Relaxed structures: C8H5ClN4

Hydrostatic pressure was applied to C8H5ClN4. The atoms and the lattice relaxed at each pressure.

C8H5ClN4 (P-1), relaxed in rVV10 (our DFT code) (doubtful: two programs disagree under rVV10):
{"group": "P-1", "cell": {"a": 3.698, "b": 9.822, "c": 11.274, "alpha": 101.29, "beta": 95.85, "gamma": 97.09}, "sites": [["C", "2i", 0.1741, 0.5914, 0.246], ["C", "2i", 0.2413, 0.1188, 0.3709], ["C", "2i", 0.3146, 0.1987, 0.1982], ["C", "2i", 0.3216, 0.6867, 0.1806], ["C", "2i", 0.3895, 0.6633, 0.6253], ["C", "2i", 0.454, 0.7358, 0.4253], ["C", "2i", 0.464, 0.1903, 0.7519], ["C", "2i", 0.4662, 0.2396, 0.4402], ["Cl", "2i", 0.2033, 0.1756, 0.0406], ["H", "2i", 0.0027, 0.5064, 0.7989], ["H", "2i", 0.1179, 0.0372, 0.4137], ["H", "2i", 0.2085, 0.5671, 0.5799], ["H", "2i", 0.271, 0.6671, 0.0815], ["H", "2i", 0.3412, 0.1091, 0.7955], ["N", "2i", 0.1618, 0.0976, 0.2489], ["N", "2i", 0.2372, 0.6152, 0.3684], ["N", "2i", 0.3947, 0.1647, 0.6296], ["N", "2i", 0.4619, 0.6838, 0.7473]]}

C8H5ClN4 (P-1), relaxed in vdW-DF3-opt2 (Quantum ESPRESSO):
{"group": "P-1", "cell": {"a": 3.64, "b": 9.786, "c": 11.239, "alpha": 102.15, "beta": 94.83, "gamma": 96.45}, "sites": [["C", "2i", 0.1737, 0.5907, 0.2466], ["C", "2i", 0.2387, 0.1188, 0.3706], ["C", "2i", 0.3114, 0.1983, 0.1978], ["C", "2i", 0.3223, 0.6856, 0.181], ["C", "2i", 0.3916, 0.6633, 0.6257], ["C", "2i", 0.4544, 0.7356, 0.4259], ["C", "2i", 0.4636, 0.1911, 0.7514], ["C", "2i", 0.4643, 0.2398, 0.4398], ["Cl", "2i", 0.1989, 0.1755, 0.0409], ["H", "2i", 0.006, 0.5077, 0.7987], ["H", "2i", 0.1144, 0.0368, 0.414], ["H", "2i", 0.2084, 0.5662, 0.5797], ["H", "2i", 0.2718, 0.6652, 0.0809], ["H", "2i", 0.34, 0.1093, 0.7955], ["N", "2i", 0.1589, 0.0974, 0.2486], ["N", "2i", 0.2367, 0.6151, 0.3691], ["N", "2i", 0.3946, 0.1651, 0.629], ["N", "2i", 0.4646, 0.6841, 0.7477]]}

C8H5ClN4 (P-1), relaxed in r2SCAN+D3(BJ)-ATM (our DFT code):
{"group": "P-1", "cell": {"a": 3.71, "b": 9.932, "c": 11.293, "alpha": 101.66, "beta": 94.75, "gamma": 97.41}, "sites": [["C", "2i", 0.1785, 0.5942, 0.2496], ["C", "2i", 0.2433, 0.1213, 0.3722], ["C", "2i", 0.3147, 0.2006, 0.2014], ["C", "2i", 0.323, 0.6885, 0.1844], ["C", "2i", 0.3934, 0.6636, 0.6246], ["C", "2i", 0.4554, 0.7358, 0.4263], ["C", "2i", 0.4643, 0.1906, 0.7489], ["C", "2i", 0.4651, 0.2404, 0.4406], ["Cl", "2i", 0.2054, 0.1778, 0.0461], ["H", "2i", 0.0046, 0.4977, 0.2053], ["H", "2i", 0.1226, 0.0406, 0.4148], ["H", "2i", 0.2154, 0.5687, 0.5797], ["H", "2i", 0.2721, 0.6695, 0.0864], ["H", "2i", 0.3429, 0.1104, 0.7922], ["N", "2i", 0.1648, 0.1008, 0.2518], ["N", "2i", 0.2419, 0.6172, 0.3704], ["N", "2i", 0.3955, 0.166, 0.6281], ["N", "2i", 0.4657, 0.6835, 0.7451]]}

C8H5ClN4 (P-1), relaxed in HSE06+D3(BJ) (our DFT code):
{"group": "P-1", "cell": {"a": 3.769, "b": 9.948, "c": 11.286, "alpha": 101.01, "beta": 95.48, "gamma": 98.72}, "sites": [["C", "2i", 0.1761, 0.5942, 0.2495], ["C", "2i", 0.2428, 0.1211, 0.3723], ["C", "2i", 0.3157, 0.2006, 0.2016], ["C", "2i", 0.3223, 0.6887, 0.1844], ["C", "2i", 0.3898, 0.6638, 0.6245], ["C", "2i", 0.4546, 0.7358, 0.426], ["C", "2i", 0.4628, 0.1903, 0.7487], ["C", "2i", 0.4665, 0.2402, 0.4407], ["Cl", "2i", 0.2067, 0.1779, 0.0467], ["H", "2i", 0.0002, 0.4974, 0.2051], ["H", "2i", 0.1203, 0.0402, 0.415], ["H", "2i", 0.2094, 0.5686, 0.5795], ["H", "2i", 0.271, 0.6699, 0.0863], ["H", "2i", 0.3392, 0.1097, 0.7919], ["N", "2i", 0.1648, 0.1009, 0.2521], ["N", "2i", 0.2402, 0.6172, 0.3701], ["N", "2i", 0.3946, 0.1662, 0.6282], ["N", "2i", 0.4629, 0.6836, 0.7446]]}

C8H5ClN4 (P-1), at 1.5 GPa, relaxed in r2SCAN+D3(BJ) (our DFT code):
{"group": "P-1", "cell": {"a": 3.532, "b": 9.601, "c": 11.001, "alpha": 104.66, "beta": 96.15, "gamma": 95.47}, "sites": [["C", "2i", 0.1749, 0.5759, 0.2288], ["C", "2i", 0.2458, 0.1151, 0.3692], ["C", "2i", 0.3164, 0.1938, 0.1962], ["C", "2i", 0.3285, 0.6697, 0.1645], ["C", "2i", 0.3814, 0.6624, 0.6185], ["C", "2i", 0.4462, 0.7309, 0.4169], ["C", "2i", 0.4643, 0.2009, 0.7619], ["C", "2i", 0.4732, 0.2401, 0.4448], ["Cl", "2i", 0.1942, 0.1719, 0.0362], ["H", "2i", 0.001, 0.5258, 0.82], ["H", "2i", 0.1214, 0.0331, 0.4101], ["H", "2i", 0.1993, 0.563, 0.5689], ["H", "2i", 0.2863, 0.6448, 0.0622], ["H", "2i", 0.3423, 0.1191, 0.8036], ["N", "2i", 0.163, 0.0915, 0.2439], ["N", "2i", 0.2297, 0.6062, 0.3548], ["N", "2i", 0.4009, 0.1698, 0.6359], ["N", "2i", 0.4545, 0.6861, 0.7437]]}

C8H5ClN4 (P-1), at 1.5 GPa, relaxed in rVV10 (our DFT code):
{"group": "P-1", "cell": {"a": 3.55, "b": 9.582, "c": 11.037, "alpha": 104.53, "beta": 96.69, "gamma": 95.54}, "sites": [["C", "2i", 0.1707, 0.5739, 0.2258], ["C", "2i", 0.2453, 0.114, 0.3695], ["C", "2i", 0.3178, 0.1927, 0.1955], ["C", "2i", 0.3249, 0.6686, 0.1618], ["C", "2i", 0.3782, 0.662, 0.6178], ["C", "2i", 0.4457, 0.7302, 0.4154], ["C", "2i", 0.4663, 0.2009, 0.7643], ["C", "2i", 0.4742, 0.2401, 0.4456], ["Cl", "2i", 0.1952, 0.1705, 0.034], ["H", "2i", 0.0068, 0.5287, 0.8234], ["H", "2i", 0.1188, 0.0314, 0.4103], ["H", "2i", 0.1948, 0.5617, 0.5678], ["H", "2i", 0.281, 0.6439, 0.059], ["H", "2i", 0.3448, 0.1181, 0.8059], ["N", "2i", 0.1621, 0.0897, 0.2433], ["N", "2i", 0.2264, 0.6043, 0.3526], ["N", "2i", 0.4006, 0.1693, 0.6375], ["N", "2i", 0.4504, 0.6862, 0.7437]]}

C8H5ClN4 (P-1), at 1.5 GPa, relaxed in r2SCAN+D3(BJ)-ATM (our DFT code):
{"group": "P-1", "cell": {"a": 3.543, "b": 9.638, "c": 11.013, "alpha": 104.58, "beta": 96.0, "gamma": 95.65}, "sites": [["C", "2i", 0.1754, 0.5772, 0.23], ["C", "2i", 0.2456, 0.1155, 0.3689], ["C", "2i", 0.3157, 0.1942, 0.1962], ["C", "2i", 0.3281, 0.671, 0.1657], ["C", "2i", 0.3828, 0.6625, 0.619], ["C", "2i", 0.4473, 0.7312, 0.4175], ["C", "2i", 0.4642, 0.2003, 0.761], ["C", "2i", 0.4724, 0.24, 0.4442], ["Cl", "2i", 0.1938, 0.1722, 0.0363], ["H", "2i", 0.0001, 0.5241, 0.8187], ["H", "2i", 0.122, 0.0335, 0.4099], ["H", "2i", 0.2014, 0.5634, 0.5695], ["H", "2i", 0.2855, 0.6465, 0.0636], ["H", "2i", 0.3426, 0.1186, 0.8028], ["N", "2i", 0.1629, 0.0921, 0.2438], ["N", "2i", 0.2306, 0.6071, 0.3558], ["N", "2i", 0.4006, 0.1695, 0.6352], ["N", "2i", 0.456, 0.6859, 0.744]]}

C8H5ClN4 (P-1), at 1.5 GPa, relaxed in HSE06+D3(BJ) (our DFT code):
{"group": "P-1", "cell": {"a": 3.572, "b": 9.654, "c": 10.99, "alpha": 103.91, "beta": 96.05, "gamma": 96.66}, "sites": [["C", "2i", 0.1726, 0.5789, 0.2316], ["C", "2i", 0.2444, 0.1155, 0.3693], ["C", "2i", 0.3122, 0.1948, 0.1961], ["C", "2i", 0.3259, 0.6729, 0.1669], ["C", "2i", 0.3825, 0.6628, 0.6202], ["C", "2i", 0.4472, 0.7318, 0.4181], ["C", "2i", 0.4644, 0.1989, 0.7605], ["C", "2i", 0.4725, 0.2397, 0.4437], ["Cl", "2i", 0.1901, 0.1729, 0.037], ["H", "2i", 0.0041, 0.5224, 0.8165], ["H", "2i", 0.121, 0.0331, 0.4107], ["H", "2i", 0.1996, 0.5637, 0.5712], ["H", "2i", 0.2816, 0.6491, 0.0649], ["H", "2i", 0.3414, 0.1169, 0.8027], ["N", "2i", 0.1615, 0.0926, 0.2447], ["N", "2i", 0.231, 0.608, 0.357], ["N", "2i", 0.4, 0.1691, 0.6351], ["N", "2i", 0.4585, 0.6857, 0.7447]]}

C8H5ClN4 (P-1), at 3 GPa, relaxed in r2SCAN+D3(BJ) (our DFT code):
{"group": "P-1", "cell": {"a": 3.435, "b": 9.452, "c": 10.879, "alpha": 105.82, "beta": 96.54, "gamma": 94.66}, "sites": [["C", "2i", 0.1701, 0.5681, 0.2202], ["C", "2i", 0.2461, 0.1125, 0.3686], ["C", "2i", 0.3161, 0.1912, 0.1945], ["C", "2i", 0.3283, 0.662, 0.1562], ["C", "2i", 0.378, 0.6609, 0.6158], ["C", "2i", 0.4416, 0.7285, 0.4127], ["C", "2i", 0.4669, 0.2048, 0.7677], ["C", "2i", 0.4763, 0.2404, 0.4469], ["Cl", "2i", 0.1891, 0.1695, 0.0325], ["H", "2i", 0.0072, 0.536, 0.8303], ["H", "2i", 0.1197, 0.0296, 0.409], ["H", "2i", 0.1966, 0.5587, 0.5642], ["H", "2i", 0.2901, 0.6346, 0.0521], ["H", "2i", 0.3458, 0.1216, 0.8087], ["N", "2i", 0.161, 0.0875, 0.2413], ["N", "2i", 0.221, 0.6014, 0.3484], ["N", "2i", 0.4047, 0.171, 0.6396], ["N", "2i", 0.4506, 0.6864, 0.7428]]}

C8H5ClN4 (P-1), at 3 GPa, relaxed in rVV10 (our DFT code):
{"group": "P-1", "cell": {"a": 3.449, "b": 9.461, "c": 10.924, "alpha": 105.38, "beta": 97.27, "gamma": 94.76}, "sites": [["C", "2i", 0.165, 0.5661, 0.2182], ["C", "2i", 0.2463, 0.1115, 0.3699], ["C", "2i", 0.3164, 0.19, 0.1946], ["C", "2i", 0.3221, 0.6605, 0.1538], ["C", "2i", 0.377, 0.6606, 0.6149], ["C", "2i", 0.4403, 0.7279, 0.4112], ["C", "2i", 0.4729, 0.2051, 0.7703], ["C", "2i", 0.4769, 0.2405, 0.4481], ["Cl", "2i", 0.1898, 0.168, 0.0313], ["H", "2i", 0.0136, 0.5387, 0.8322], ["H", "2i", 0.1196, 0.028, 0.4103], ["H", "2i", 0.1954, 0.5575, 0.5634], ["H", "2i", 0.2812, 0.6332, 0.0495], ["H", "2i", 0.3544, 0.1212, 0.8117], ["N", "2i", 0.16, 0.0858, 0.2418], ["N", "2i", 0.2184, 0.5997, 0.3469], ["N", "2i", 0.4065, 0.1709, 0.6417], ["N", "2i", 0.449, 0.6866, 0.7426]]}

C8H5ClN4 (P-1), at 3 GPa, relaxed in r2SCAN+D3(BJ)-ATM (our DFT code):
{"group": "P-1", "cell": {"a": 3.447, "b": 9.48, "c": 10.891, "alpha": 105.76, "beta": 96.45, "gamma": 94.83}, "sites": [["C", "2i", 0.1709, 0.5692, 0.2212], ["C", "2i", 0.2461, 0.1128, 0.3684], ["C", "2i", 0.3155, 0.1915, 0.1946], ["C", "2i", 0.3296, 0.6628, 0.1572], ["C", "2i", 0.3783, 0.6612, 0.6162], ["C", "2i", 0.4423, 0.7288, 0.4133], ["C", "2i", 0.4659, 0.2043, 0.7668], ["C", "2i", 0.4762, 0.2403, 0.4464], ["Cl", "2i", 0.1877, 0.1699, 0.0328], ["H", "2i", 0.0061, 0.5346, 0.8293], ["H", "2i", 0.1203, 0.03, 0.4088], ["H", "2i", 0.1966, 0.5594, 0.5647], ["H", "2i", 0.2918, 0.6357, 0.0533], ["H", "2i", 0.3443, 0.1213, 0.8078], ["N", "2i", 0.1606, 0.088, 0.2413], ["N", "2i", 0.2221, 0.602, 0.3491], ["N", "2i", 0.4036, 0.1708, 0.6389], ["N", "2i", 0.4515, 0.6863, 0.7431]]}

C8H5ClN4 (P-1), at 4.5 GPa, relaxed in r2SCAN+D3(BJ) (our DFT code):
{"group": "P-1", "cell": {"a": 3.368, "b": 9.31, "c": 10.803, "alpha": 106.12, "beta": 97.25, "gamma": 93.92}, "sites": [["C", "2i", 0.169, 0.563, 0.2152], ["C", "2i", 0.2474, 0.1104, 0.3685], ["C", "2i", 0.3199, 0.189, 0.1935], ["C", "2i", 0.3318, 0.6571, 0.1513], ["C", "2i", 0.3738, 0.6599, 0.6142], ["C", "2i", 0.4389, 0.7271, 0.4102], ["C", "2i", 0.4652, 0.207, 0.7712], ["C", "2i", 0.4793, 0.2404, 0.4482], ["Cl", "2i", 0.1912, 0.1676, 0.0303], ["H", "2i", 0.0094, 0.5428, 0.8362], ["H", "2i", 0.1184, 0.0271, 0.4088], ["H", "2i", 0.1932, 0.5558, 0.5617], ["H", "2i", 0.2977, 0.628, 0.0463], ["H", "2i", 0.343, 0.1228, 0.8117], ["N", "2i", 0.1624, 0.0843, 0.2399], ["N", "2i", 0.2165, 0.5982, 0.3446], ["N", "2i", 0.4049, 0.1716, 0.6419], ["N", "2i", 0.4442, 0.6869, 0.7426]]}

C8H5ClN4 (P-1), at 4.5 GPa, relaxed in rVV10 (our DFT code):
{"group": "P-1", "cell": {"a": 3.386, "b": 9.325, "c": 10.855, "alpha": 105.73, "beta": 97.97, "gamma": 93.98}, "sites": [["C", "2i", 0.166, 0.5611, 0.2133], ["C", "2i", 0.2478, 0.1094, 0.3693], ["C", "2i", 0.3201, 0.1879, 0.1933], ["C", "2i", 0.3284, 0.6557, 0.1493], ["C", "2i", 0.3719, 0.6599, 0.6136], ["C", "2i", 0.4379, 0.7267, 0.409], ["C", "2i", 0.4691, 0.2074, 0.7734], ["C", "2i", 0.4803, 0.2402, 0.449], ["Cl", "2i", 0.1902, 0.1665, 0.0289], ["H", "2i", 0.0133, 0.5453, 0.8382], ["H", "2i", 0.1181, 0.0258, 0.4097], ["H", "2i", 0.1902, 0.5552, 0.5611], ["H", "2i", 0.2931, 0.6265, 0.0441], ["H", "2i", 0.3492, 0.1225, 0.8142], ["N", "2i", 0.1615, 0.0828, 0.24], ["N", "2i", 0.2143, 0.5967, 0.3431], ["N", "2i", 0.4062, 0.1714, 0.6436], ["N", "2i", 0.4417, 0.6874, 0.7425]]}

C8H5ClN4 (P-1), at 4.5 GPa, relaxed in r2SCAN+D3(BJ)-ATM (our DFT code):
{"group": "P-1", "cell": {"a": 3.378, "b": 9.334, "c": 10.814, "alpha": 106.09, "beta": 97.22, "gamma": 94.04}, "sites": [["C", "2i", 0.1697, 0.5636, 0.2158], ["C", "2i", 0.2476, 0.1107, 0.3684], ["C", "2i", 0.3195, 0.1893, 0.1935], ["C", "2i", 0.3324, 0.6576, 0.152], ["C", "2i", 0.3743, 0.6601, 0.6145], ["C", "2i", 0.4389, 0.7273, 0.4106], ["C", "2i", 0.4648, 0.2068, 0.7705], ["C", "2i", 0.4792, 0.2404, 0.4479], ["Cl", "2i", 0.1904, 0.1678, 0.0304], ["H", "2i", 0.0084, 0.5419, 0.8356], ["H", "2i", 0.1191, 0.0275, 0.4086], ["H", "2i", 0.1937, 0.5562, 0.5619], ["H", "2i", 0.2983, 0.6287, 0.0472], ["H", "2i", 0.3427, 0.1228, 0.8111], ["N", "2i", 0.1625, 0.0848, 0.2399], ["N", "2i", 0.2172, 0.5986, 0.345], ["N", "2i", 0.4047, 0.1716, 0.6413], ["N", "2i", 0.4449, 0.6869, 0.7427]]}
